Crystal record: Bi4TeSe (P-3m1)

The starting structure is that of Bi2Se (P-3m1), with half of the Se replaced by Te in one ordered arrangement.

How was it computed?
The geometry is from PBEsol (VASP, 450 eV cutoff) under symmetry constraints. Values from the machine-learned potential PET-OMat-S follow a separate relaxation.

Computing times, on virtual CPUs of a shared server
Method | k-points | One run
PBEsol (VASP) | 8×8×1 | 3.5 min on 1 CPU
r2SCAN (VASP) | 8×8×1 | 21 min on 1 CPU
PET-OMat-S | n/a | under 1 s on 1 CPU
One run is the wall time to compute the 12-atom cell from scratch, at fixed geometry with those k-points, plus any analysis of its bands, orbitals and charges, which differs between methods.

The density of states is a broadened average over interpolated bands, and can be 20% or more from the value at the Fermi level itself. PBEsol: This metal's shear constants change too much with the k-mesh or smearing to give.

Where are the atoms?
The crystal is trigonal (P-3m1). Its primitive cell in extended XYZ format, in Å:
12
Lattice="4.2528 0 0 -2.1264 3.6831 0 0 0 24.2664" pbc="T T T"
Se 0 2.455 19.084
Se 2.126 1.228 5.182
Te 0 0 8.781
Te 0 0 15.486
Bi 0 2.455 13.045
Bi 2.126 1.228 11.221
Bi 0 2.455 6.879
Bi 2.126 1.228 17.387
Bi 0 2.455 1.217
Bi 2.126 1.228 23.05
Bi 0 0 3.078
Bi 0 0 21.188

What is known of its stability?
At 0 K, PET-OMat-S finds no imaginary vibration in a supercell of 48 atoms.

What does the calculation predict?
Formation energy (eV/atom): PBEsol gives −0.125, PET-OMat-S gives −0.140
Bulk modulus (GPa): PET-OMat-S gives 40
Density of states within 0.4 eV of E_F (states/eV per atom): PBEsol gives 0.46